Relaxed structures: In3Al3P5Sb

In In3Al3P5Sb, one In atom in 6 (next to 3 P and 1 Sb) was replaced by Mg or Cd. All runs used one cell of 24 atoms, in which the atoms and the lattice relaxed.

In3Al3P5Sb (Pm), relaxed in r2SCAN (VASP):
{"group": "Pm", "cell": {"a": 5.761, "b": 4.079, "c": 12.352, "beta": 90.29}, "sites": [["Al", "1a", 0.0029, 0, 0.0108], ["Al", "1b", 0.5034, 0.5, 0.1637], ["Al", "1b", 0.5134, 0.5, 0.4786], ["In", "1a", 0.008, 0, 0.3247], ["In", "1a", 0.9569, 0, 0.6663], ["In", "1b", 0.5054, 0.5, 0.8569], ["P", "1a", 0.7311, 0, 0.4868], ["P", "1a", 0.7339, 0, 0.1578], ["P", "1a", 0.768, 0, 0.8532], ["P", "1b", 0.2299, 0.5, 0.0186], ["P", "1b", 0.2752, 0.5, 0.3233], ["Sb", "1b", 0.2719, 0.5, 0.6591]]}

In3Al3P5Sb (Pm), relaxed in PBEsol (VASP):
{"group": "Pm", "cell": {"a": 5.741, "b": 4.072, "c": 12.312, "beta": 90.27}, "sites": [["Al", "1a", 0.0037, 0, 0.0106], ["Al", "1b", 0.5043, 0.5, 0.1638], ["Al", "1b", 0.5133, 0.5, 0.4787], ["In", "1a", 0.0078, 0, 0.3247], ["In", "1a", 0.9566, 0, 0.6662], ["In", "1b", 0.5056, 0.5, 0.8572], ["P", "1a", 0.7317, 0, 0.4868], ["P", "1a", 0.7342, 0, 0.1581], ["P", "1a", 0.7673, 0, 0.8527], ["P", "1b", 0.2301, 0.5, 0.0184], ["P", "1b", 0.2735, 0.5, 0.3232], ["Sb", "1b", 0.2718, 0.5, 0.6597]]}

Mg substituting for In (next to 3 P and 1 Sb) in In3Al3P5Sb (Pm), 1 in 6, relaxed in r2SCAN (VASP):
24
Lattice="-5.8306 -3.9887 0.0103 5.8306 -3.9887 -0.0103 -0.0222 3.9887 12.3706" pbc="T T T"
Mg -2.95 -1.994 1.682
In 2.832 -1.994 1.722
P -4.486 -3.951 1.817
P 1.344 -4.026 1.806
In 0.314 -3.946 4.103
In 0.314 -0.043 4.103
Sb -1.695 -1.994 4.178
Sb 4.204 -1.994 4.189
P 1.546 -3.994 6.352
P 1.546 0.005 6.352
Al -2.966 -1.994 6.486
Al 2.834 -1.994 6.465
In -0.041 -3.991 8.386
P -1.619 -1.994 8.403
P 4.21 -1.994 8.359
In -0.041 0.002 8.386
Al -2.951 -1.994 10.375
Al 2.905 -1.994 10.355
P -4.3 0.007 10.441
P 1.53 -0.007 10.431
P -1.37 1.994 12.132
P -1.37 -1.994 12.153
Al 5.78 -0.026 12.245
Al -0.051 0.026 12.256

Mg substituting for In (next to 3 P and 1 Sb) in In3Al3P5Sb (Pm), 1 in 6, relaxed in PBEsol (VASP):
24
Lattice="-5.815 -3.9781 0.01 5.815 -3.9781 -0.01 -0.0215 3.9781 12.3381" pbc="T T T"
Mg -2.934 -1.989 1.665
In 2.817 -1.989 1.717
P 1.341 -4.019 1.811
P -4.474 -3.937 1.821
In 0.31 -3.931 4.099
In 0.31 -0.048 4.099
Sb -1.699 -1.989 4.161
Sb 4.192 -1.989 4.167
P 1.537 -3.984 6.337
P 1.537 0.006 6.337
Al 2.829 -1.989 6.441
Al -2.954 -1.989 6.472
P 4.21 -1.989 8.332
In -0.037 -3.98 8.365
P -1.605 -1.989 8.389
In -0.037 0.002 8.365
Al 2.897 -1.989 10.317
Al -2.947 -1.989 10.351
P -4.29 0.009 10.413
P 1.525 -0.009 10.403
P -1.369 -1.989 12.128
P -1.361 1.989 12.089
Al -0.051 0.023 12.227
Al 5.764 -0.023 12.217

Cd substituting for In (next to 3 P and 1 Sb) in In3Al3P5Sb (Pm), 1 in 6, relaxed in r2SCAN (VASP):
24
Lattice="-5.8326 -3.9985 0.0105 5.8326 -3.9985 -0.0105 -0.0225 3.9985 12.376" pbc="T T T"
Cd -2.934 -1.999 1.689
In 2.842 -1.999 1.729
P -4.508 -3.989 1.823
P 1.325 -4.008 1.813
In 0.307 -3.961 4.115
In 0.307 -0.037 4.115
Sb -1.682 -1.999 4.192
Sb 4.21 -1.999 4.193
P 1.549 -4.002 6.357
P 1.549 0.004 6.357
Al -2.973 -1.999 6.493
Al 2.835 -1.999 6.464
In -0.043 -4 8.388
P -1.618 -1.999 8.408
P 4.213 -1.999 8.357
In -0.043 0.002 8.388
Al 2.901 -1.999 10.349
Al -2.953 -1.999 10.379
P -4.301 0.007 10.444
P 1.532 -0.007 10.433
P -1.356 1.999 12.107
P -1.372 -1.999 12.159
Al 5.782 -0.02 12.245
Al -0.05 0.02 12.255

Cd substituting for In (next to 3 P and 1 Sb) in In3Al3P5Sb (Pm), 1 in 6, relaxed in PBEsol (VASP):
24
Lattice="-5.8138 -3.9875 0.0094 5.8138 -3.9875 -0.0094 -0.0202 3.9875 12.3332" pbc="T T T"
Cd -2.926 -1.994 1.675
In 2.829 -1.994 1.722
P -4.482 -3.968 1.823
P 1.332 -4.007 1.814
In 0.306 -3.945 4.103
In 0.306 -0.043 4.103
Sb -1.686 -1.994 4.157
Sb 4.198 -1.994 4.169
P 1.54 -3.992 6.336
P 1.54 0.004 6.336
Al 2.83 -1.994 6.438
Al -2.958 -1.994 6.465
P 4.211 -1.994 8.33
In -0.039 -3.989 8.36
P -1.602 -1.994 8.38
In -0.039 0.002 8.36
Al -2.946 -1.994 10.343
Al 2.89 -1.994 10.312
P -4.288 0.007 10.407
P 1.525 -0.007 10.397
P -1.367 -1.994 12.121
P -1.355 1.994 12.074
Al -0.05 0.02 12.219
Al 5.763 -0.02 12.21
